Hexagonal Y3AgAl5 from first principles

Y3AgAl5 was modelled from Y3PdAl5 (P-62m) by replacing Pd by Ag.

Structure relaxed by r2SCAN in our DFT code. Relaxed separately: PBEsol (our DFT code) and the machine-learned potential PET-MAD-S 1.6.

Computing times, on virtual CPUs of a shared AMD EPYC server
Method | k-points | One run
r2SCAN (our DFT code) | 6×6×8 | 46 s on 1 CPU
PBEsol (our DFT code) | 6×6×8 | 26 s on 1 CPU
rSCAN (VASP) | 6×6×8 | not given
SCAN+rVV10 (VASP) | 6×6×8 | not given
HSE06 (our DFT code) | 6×6×8 | 54 s on 6 CPUs
HISS+SOC (our DFT code) | 6×6×8 | 2.8 min on 16 CPUs
PET-MAD-S 1.6 | n/a | under 1 s on 1 CPU
One run is the wall time to compute the 9-atom cell from scratch, at fixed geometry with those k-points, plus any analysis of its bands, orbitals and charges, which differs between methods.

The resistivity is only the part that phonons cause in a perfect, ordered crystal, by the Boltzmann equation with harmonic phonons and no thermal expansion. In tests, half of 74 compounds measured 1.1 to 2 times r2SCAN's value, or 1.2 to 2.1 times PBEsol's, in part from their defects. A quarter measured more, carbides often several times as much, and a few about a third less than was computed. The mean over directions is the inverse of the mean conductivity, and is near a polycrystal's value. The density of states is a broadened average over interpolated bands, and can be 20% or more from the value at the Fermi level itself.

The crystal is hexagonal, P-62m (No. 189), with a = 7.031 Å, c = 4.415 Å. Its sites are Al 2d (1/3, 2/3, 1/2), 3g (0, 0.2404, 1/2); Y 3f (0, 0.5794, 0); Ag 1a (0, 0, 0).

At 0 K, r2SCAN finds no imaginary vibration in a supercell of 108 atoms.

Property | r2SCAN | PBEsol | PET-MAD-S 1.6
Formation energy (eV/atom) | −0.544 | −0.515 | −0.533
Volume per atom (Å³) | 21.00 | 20.52 | 21.14
Resistivity from phonons at 300 K (mean over directions), in μΩ cm | 36.7 | 36.1 | n/a
Bulk modulus (GPa) | n/a | 84 | 72
Density of states at E_F (states/eV per atom) | 0.35 | 0.37 | n/a
Shear modulus (GPa) | n/a | 58 | 47

It has no band gap in r2SCAN, and the states at the Fermi level are mainly Y d and Al p. It has none in HSE06 or HISS+SOC either.